Computed properties of TiPt3Si3Ge (Pm)

The starting structure is that of PtSi (Pnma), with 1/4 of the Pt replaced by Ti and 1/4 of the Si replaced by Ge in one ordered arrangement.

The geometry is from PBE (VASP, 500 eV cutoff) under symmetry constraints. Values from the machine-learned potential MACE-MPA-0 follow a separate relaxation.

Computing times, on virtual CPUs of a shared server
Method | k-points | One run
PBE (VASP) | 7×11×6 | 3.4 min on 2 CPUs
MACE-MPA-0 | n/a | under 1 s on 1 CPU
One run is the wall time to compute the 8-atom cell from scratch, at fixed geometry with those k-points, plus any analysis of its bands, orbitals and charges, which differs between methods.

The density of states is a broadened average over interpolated bands, and can be 20% or more from the value at the Fermi level itself.

Formation energy (eV/atom): PBE gives −0.577, MACE-MPA-0 gives −0.608
Volume per atom (Å³): PBE gives 15.97, MACE-MPA-0 gives 15.64
Bulk modulus (GPa): MACE-MPA-0 gives 143
Density of states at E_F (states/eV per atom): PBE gives 0.55

It has no band gap in PBE, and the states at the Fermi level are mainly Ti d and Pt d.

At 0 K, MACE-MPA-0 finds no imaginary vibration in a supercell of 64 atoms.

The crystal is monoclinic (Pm). Its primitive cell in POSCAR format:
TiPt3Si3Ge
1.0
0 -0.0187 5.5903
-3.6296 0 0
0 -6.2949 0
Si Ti Ge Pt
3 1 1 3
Direct
0.6833 0 0.0894
0.3314 0.5 0.9246
0.8095 0.5 0.5706
0.008 0 0.8057
0.1682 0 0.4244
0.5072 0 0.7221
0.4983 0.5 0.2969
0.994 0.5 0.1663